Relaxed structures: Nb2FePd

The amount of Ni in Nb2FePd was varied, by putting it in place of one Fe atom in cells of 32 and 16 atoms. In each cell the atoms and the lattice relaxed.

Nb2FePd (P4/mmm), relaxed in vdW-DF3-opt2 (Quantum ESPRESSO):
{"group": "P4/mmm", "cell": {"a": 2.82, "c": 7.516}, "sites": [["Fe", "1c", 0.5, 0.5, 0], ["Nb", "2g", 0, 0, 0.2232], ["Pd", "1d", 0.5, 0.5, 0.5]]}

Nb2FePd (P4/mmm), relaxed in HSE06 (our DFT code):
{"group": "P4/mmm", "cell": {"a": 2.82, "c": 7.494}, "sites": [["Fe", "1c", 0.5, 0.5, 0], ["Nb", "2g", 0, 0, 0.2219], ["Pd", "1d", 0.5, 0.5, 0.5]]}

Ni substituting for Fe in Nb2FePd (P4/mmm), 12.5% Ni, relaxed in r2SCAN (our DFT code):
{"group": "I4/mmm", "cell": {"a": 7.963, "c": 15.169}, "sites": [["Fe", "2b", 0, 0, 0.5], ["Fe", "4c", 0, 0.5, 0], ["Fe", "8h", 0.2461, 0.2461, 0], ["Nb", "16n", 0, 0.2482, 0.3883], ["Nb", "16n", 0, 0.2534, 0.1129], ["Ni", "2a", 0, 0, 0], ["Pd", "4d", 0, 0.5, 0.25], ["Pd", "4e", 0, 0, 0.2482], ["Pd", "8f", 0.25, 0.25, 0.25]]}

Ni substituting for Fe in Nb2FePd (P4/mmm), 12.5% Ni, relaxed in PBEsol (our DFT code):
{"group": "I4/mmm", "cell": {"a": 7.907, "c": 15.066}, "sites": [["Fe", "2b", 0, 0, 0.5], ["Fe", "4c", 0, 0.5, 0], ["Fe", "8h", 0.2466, 0.2466, 0], ["Nb", "16n", 0, 0.2485, 0.388], ["Nb", "16n", 0, 0.2529, 0.1133], ["Ni", "2a", 0, 0, 0], ["Pd", "4d", 0, 0.5, 0.25], ["Pd", "4e", 0, 0, 0.2487], ["Pd", "8f", 0.25, 0.25, 0.25]]}

Ni substituting for Fe in Nb2FePd (P4/mmm), 12.5% Ni, relaxed in vdW-DF3-opt2 (Quantum ESPRESSO):
{"group": "I4/mmm", "cell": {"a": 7.948, "c": 15.134}, "sites": [["Fe", "2b", 0, 0, 0.5], ["Fe", "4c", 0, 0.5, 0], ["Fe", "8h", 0.2467, 0.2467, 0], ["Nb", "16n", 0, 0.2486, 0.3883], ["Nb", "16n", 0, 0.2529, 0.1131], ["Ni", "2a", 0, 0, 0], ["Pd", "4d", 0, 0.5, 0.25], ["Pd", "4e", 0, 0, 0.2487], ["Pd", "8f", 0.25, 0.25, 0.25]]}

Ni substituting for Fe in Nb2FePd (P4/mmm), 12.5% Ni, relaxed in HSE06 (our DFT code):
{"group": "I4/mmm", "cell": {"a": 7.947, "c": 15.105}, "sites": [["Fe", "2b", 0, 0, 0.5], ["Fe", "4c", 0, 0.5, 0], ["Fe", "8h", 0.2455, 0.2455, 0], ["Nb", "16n", 0, 0.2452, 0.3874], ["Nb", "16n", 0, 0.2555, 0.1116], ["Ni", "2a", 0, 0, 0], ["Pd", "4d", 0, 0.5, 0.25], ["Pd", "4e", 0, 0, 0.2447], ["Pd", "8f", 0.25, 0.25, 0.25]]}

Ni substituting for Fe in Nb2FePd (P4/mmm), 25% Ni, relaxed in r2SCAN (our DFT code):
{"group": "I4/mmm", "cell": {"a": 5.613, "c": 15.268}, "sites": [["Fe", "2a", 0, 0, 0], ["Fe", "4c", 0, 0.5, 0], ["Nb", "16m", 0.2473, 0.2473, 0.1132], ["Ni", "2b", 0, 0, 0.5], ["Pd", "4d", 0, 0.5, 0.25], ["Pd", "4e", 0, 0, 0.2517]]}

Ni substituting for Fe in Nb2FePd (P4/mmm), 25% Ni, relaxed in PBEsol (our DFT code):
{"group": "I4/mmm", "cell": {"a": 5.579, "c": 15.143}, "sites": [["Fe", "2a", 0, 0, 0], ["Fe", "4c", 0, 0.5, 0], ["Nb", "16m", 0.2476, 0.2476, 0.1135], ["Ni", "2b", 0, 0, 0.5], ["Pd", "4d", 0, 0.5, 0.25], ["Pd", "4e", 0, 0, 0.2513]]}

Ni substituting for Fe in Nb2FePd (P4/mmm), 25% Ni, relaxed in vdW-DF3-opt2 (Quantum ESPRESSO):
{"group": "I4/mmm", "cell": {"a": 5.608, "c": 15.204}, "sites": [["Fe", "2a", 0, 0, 0], ["Fe", "4c", 0, 0.5, 0], ["Nb", "16m", 0.2475, 0.2475, 0.1132], ["Ni", "2b", 0, 0, 0.5], ["Pd", "4d", 0, 0.5, 0.25], ["Pd", "4e", 0, 0, 0.2514]]}

Ni substituting for Fe in Nb2FePd (P4/mmm), 25% Ni, relaxed in HSE06 (our DFT code):
{"group": "I4/mmm", "cell": {"a": 5.599, "c": 15.218}, "sites": [["Fe", "2b", 0, 0, 0.5], ["Fe", "4c", 0, 0.5, 0], ["Nb", "16m", 0.2471, 0.2471, 0.3873], ["Ni", "2a", 0, 0, 0], ["Pd", "4d", 0, 0.5, 0.25], ["Pd", "4e", 0, 0, 0.2475]]}
